RuRhNi2 (P3m1)

RuRhNi2 was modelled from RuRhCo2 (P3m1; itself made from Co by substitution) by replacing Co by Ni.

Method
We optimised the atoms and lattice with plane-wave PBE in VASP, keeping the symmetry. For comparison we relaxed it with the machine-learned potential MACE-MPA-0.

Computing times, on virtual CPUs of a shared server
Method | k-points | One run
PBE (VASP) | 15×15×4 | 2.8 min on 1 CPU
MACE-MPA-0 | n/a | under 1 s on 1 CPU
One run is the wall time to compute the 4-atom cell from scratch, at fixed geometry with those k-points, plus any analysis of its bands, orbitals and charges, which differs between methods.

The plasma energy is the unscreened one, from the bands' slopes on the Fermi surface, which was sampled on a fine grid of its own, and not on the k-mesh. It is not the plasmon's energy, which is shifted by transitions between bands. Among metals that have been measured, Drude fits to optical data mostly come within 10% of such values for simple and noble metals. They are up to about 40% lower for transition metals and their compounds, and lower still for strongly correlated ones. The mean over directions is a root mean square. Bulk RuRhNi2 was computed with parallel spins. At its relaxed geometry under PBE, the lower of two antiparallel starts ends within 15 meV per magnetic atom, so the true order is left open.

Structure
The crystal is trigonal (P3m1). Its primitive cell in POSCAR format:
RuRhNi2
1.0
2.6615 0 0
-1.3308 2.3049 0
0 0 8.2286
Ni Ru Rh
2 1 1
Direct
0.6667 0.3333 0.3834
0.3333 0.6667 0.6207
0.6667 0.3333 0.8672
0.3333 0.6667 0.1287

Properties
Property | PBE | MACE-MPA-0
Formation energy (eV/atom) | 0.094 | 0.095
Spin moment per atom (μB) | 0.18 | n/a
Volume per atom (Å³) | 12.62 | 12.61
Drude plasma energy (mean over directions), in eV | 5.61 | n/a

It has no band gap in PBE. In Quantum ESPRESSO, PBE gives a spin moment per atom of 0.26 μB. All-electron LDA in the program FLEUR disagrees on the spin moment per atom, giving 0.00 μB. r2SCAN in the program GPAW has no result, as it didn't converge within the allowed steps.

Stability
At 0 K, PBE finds no imaginary vibration at the zone centre. In PBE it is unstable against its elements.